Computed properties of CaPt3P (I4mm)

The starting structure is a calculated one from the Alexandria database (agm003194263).

r2SCAN: meta-GGA DFT, gave the structure
HSE06: hybrid DFT, relaxed for itself

Computing times, on virtual CPUs of a shared AMD EPYC server
Method | k-points | One run
r2SCAN | 9×9×9 | 63 s on 1 CPU
r2SCAN+SOC | 9×9×9 | 2.1 min on 1 CPU
HSE06 | 7×7×7 | 59 s on 4 CPUs
One run is the wall time to compute the 5-atom cell from scratch, at fixed geometry with those k-points, plus any analysis of its bands, orbitals and charges, which differs between methods.

The formation energy's elemental references include orthorhombic P. The plasma energy is the unscreened one, from the bands' slopes on the Fermi surface, which was sampled on a fine grid of its own, and not on the k-mesh. It is not the plasmon's energy, which is shifted by transitions between bands. Among metals that have been measured, Drude fits to optical data mostly come within 10% of such values for simple and noble metals. They are up to about 40% lower for transition metals and their compounds, and lower still for strongly correlated ones. The mean over directions is a root mean square. Spin-orbit coupling can matter with Pt: in tests on metals with 5d elements, it lowered the plasma energy by 5% typically and 17% at most. The resistivity is only the part that phonons cause in a perfect, ordered crystal, by the Boltzmann equation with harmonic phonons and no thermal expansion. In tests, half of 74 compounds measured 1.1 to 2 times r2SCAN's value, or 1.2 to 2.1 times PBEsol's, in part from their defects. A quarter measured more, carbides often several times as much, and a few about a third less than was computed. Spin-orbit coupling is left out, and can matter with Pt: in tests with Ta, W, Re, Ir and Pt, leaving it out put the resistivity 4 to 36% low. With a mean free path under about 3 nm a real metal's resistivity begins to saturate. That is left out, and may be why PBEsol puts titanium's and vanadium's about 25% high. Vanadium's is 60% high in r2SCAN, which makes its coupling too strong. The mean over directions is the inverse of the mean conductivity, and is near a polycrystal's value. HSE06 tends to make a metal's bands too wide and its moments too large, so a GGA is often nearer to measurement.

The crystal is tetragonal (I4mm). Its primitive cell in POSCAR format:
CaPt3P
1.0
-4.011 0 0
0 4.011 0
2.0055 -2.0055 -5.4104
P Ca Pt
1 1 3
Direct
0.3738 0.3738 0.7477
0.9995 0.9995 0.9991
0.5777 0.5777 0.1553
0.7588 0.2588 0.5176
0.2588 0.7588 0.5176

Property | r2SCAN | HSE06
Formation energy (eV/atom) | −0.947 | −0.976
Volume per atom (Å³) | 17.41 | 17.36
Resistivity from phonons at 300 K (mean over directions), in μΩ cm | 50.2 | n/a
Drude plasma energy (mean over directions), in eV | 3.96 | n/a

It has no band gap in r2SCAN. It has none in HSE06 either.

At 0 K, r2SCAN finds no imaginary vibration in a supercell of 320 atoms.